Relaxed structures: Sc2Zr3Zn2

One point defect at a time was put into Sc2Zr3Zn2: Zr-on-Sc antisite (6-fold site); Zn vacancy (next to 4 Sc, 3 Zn and 4 Zr); Zn vacancy (next to 6 Sc, 3 Zn and 2 Zr). The perfect cell has 28 atoms. Its lattice was held, and the atoms relaxed.

A neutral Zr-on-Sc antisite (6-fold site) in Sc2Zr3Zn2 (R3m), 28-atom cell, relaxed in r2SCAN:
{"group": "R3m", "cell": {"a": 9.645, "c": 21.584}, "sites": [["Sc", "3a", 0, 0, 0.575], ["Sc", "9b", 0.0002, 0.5001, 0.5747], ["Sc", "9b", 0.1669, 0.3337, 0.3322], ["Zn", "3a", 0, 0, 0.2928], ["Zn", "3a", 0, 0, 0.706], ["Zn", "9b", 0.1678, 0.3357, 0.6273], ["Zn", "9b", 0.1679, 0.3358, 0.0383], ["Zr", "3a", 0, 0, 0.0055], ["Zr", "3a", 0, 0, 0.1613], ["Zr", "3a", 0, 0, 0.4251], ["Zr", "3a", 0, 0, 0.8388], ["Zr", "9b", 0.0012, 0.5006, 0.163], ["Zr", "9b", 0.0014, 0.5007, 0.8354], ["Zr", "9b", 0.0049, 0.5025, 0.4259]]}

A neutral Zr-on-Sc antisite (6-fold site) in Sc2Zr3Zn2 (R3m), 28-atom cell, relaxed in PBEsol:
{"group": "R3m", "cell": {"a": 9.545, "c": 21.315}, "sites": [["Sc", "3a", 0, 0, 0.575], ["Sc", "9b", 0.0005, 0.5002, 0.5748], ["Sc", "9b", 0.1669, 0.3338, 0.3324], ["Zn", "3a", 0, 0, 0.2925], ["Zn", "3a", 0, 0, 0.7064], ["Zn", "9b", 0.1678, 0.3356, 0.6267], ["Zn", "9b", 0.1682, 0.3365, 0.0387], ["Zr", "3a", 0, 0, 0.0062], ["Zr", "3a", 0, 0, 0.1605], ["Zr", "3a", 0, 0, 0.4251], ["Zr", "3a", 0, 0, 0.8397], ["Zr", "9b", 0.0013, 0.5006, 0.162], ["Zr", "9b", 0.0013, 0.5007, 0.8363], ["Zr", "9b", 0.0043, 0.5022, 0.4257]]}

A neutral Zn vacancy (next to 4 Sc, 3 Zn and 4 Zr) in Sc2Zr3Zn2 (R3m), 28-atom cell, relaxed in r2SCAN:
{"group": "R3m", "cell": {"a": 9.645, "c": 21.584}, "sites": [["Sc", "3a", 0, 0, 0.0008], ["Sc", "3a", 0, 0, 0.5791], ["Sc", "9b", 0.0005, 0.5002, 0.574], ["Sc", "9b", 0.1683, 0.3367, 0.3357], ["Zn", "3a", 0, 0, 0.2892], ["Zn", "9b", 0.0051, 0.5025, 0.7061], ["Zn", "9b", 0.168, 0.3359, 0.6277], ["Zr", "3a", 0, 0, 0.157], ["Zr", "3a", 0, 0, 0.4253], ["Zr", "3a", 0, 0, 0.8341], ["Zr", "9b", 0.0018, 0.5009, 0.8362], ["Zr", "9b", 0.0035, 0.5018, 0.163], ["Zr", "9b", 0.0119, 0.5059, 0.4254]]}

A neutral Zn vacancy (next to 4 Sc, 3 Zn and 4 Zr) in Sc2Zr3Zn2 (R3m), 28-atom cell, relaxed in PBEsol:
{"group": "R3m", "cell": {"a": 9.545, "c": 21.315}, "sites": [["Sc", "3a", 0, 0, 0.0011], ["Sc", "3a", 0, 0, 0.5792], ["Sc", "9b", 0.0007, 0.5004, 0.5741], ["Sc", "9b", 0.169, 0.3379, 0.3364], ["Zn", "3a", 0, 0, 0.2891], ["Zn", "9b", 0.004, 0.502, 0.7066], ["Zn", "9b", 0.1682, 0.3365, 0.6267], ["Zr", "3a", 0, 0, 0.1564], ["Zr", "3a", 0, 0, 0.4251], ["Zr", "3a", 0, 0, 0.8341], ["Zr", "9b", 0.0017, 0.5008, 0.8374], ["Zr", "9b", 0.0038, 0.5019, 0.1616], ["Zr", "9b", 0.0105, 0.5053, 0.4254]]}

A neutral Zn vacancy (next to 6 Sc, 3 Zn and 2 Zr) in Sc2Zr3Zn2 (R3m), 28-atom cell, relaxed in r2SCAN:
{"group": "R3m", "cell": {"a": 9.645, "c": 21.584}, "sites": [["Sc", "3a", 0, 0, 0.0029], ["Sc", "3a", 0, 0, 0.5747], ["Sc", "9b", 0.0071, 0.5036, 0.9971], ["Sc", "9b", 0.1673, 0.3346, 0.9085], ["Zn", "3a", 0, 0, 0.7068], ["Zn", "9b", 0.1672, 0.3344, 0.6271], ["Zn", "9b", 0.1675, 0.335, 0.0383], ["Zr", "3a", 0, 0, 0.1711], ["Zr", "3a", 0, 0, 0.4209], ["Zr", "3a", 0, 0, 0.8376], ["Zr", "9b", 0.0013, 0.5006, 0.1618], ["Zr", "9b", 0.1678, 0.3355, 0.1694], ["Zr", "9b", 0.1681, 0.3361, 0.7602]]}

A neutral Zn vacancy (next to 6 Sc, 3 Zn and 2 Zr) in Sc2Zr3Zn2 (R3m), 28-atom cell, relaxed in PBEsol:
{"group": "R3m", "cell": {"a": 9.545, "c": 21.315}, "sites": [["Sc", "3a", 0, 0, 0.0017], ["Sc", "3a", 0, 0, 0.5752], ["Sc", "9b", 0.0073, 0.5036, 0.9977], ["Sc", "9b", 0.1686, 0.3372, 0.9083], ["Zn", "3a", 0, 0, 0.7076], ["Zn", "9b", 0.0005, 0.5002, 0.7055], ["Zn", "9b", 0.1672, 0.3344, 0.6265], ["Zr", "3a", 0, 0, 0.1687], ["Zr", "3a", 0, 0, 0.4214], ["Zr", "3a", 0, 0, 0.8392], ["Zr", "9b", 0.0006, 0.5003, 0.1609], ["Zr", "9b", 0.1679, 0.3358, 0.76], ["Zr", "9b", 0.1684, 0.3368, 0.1702]]}
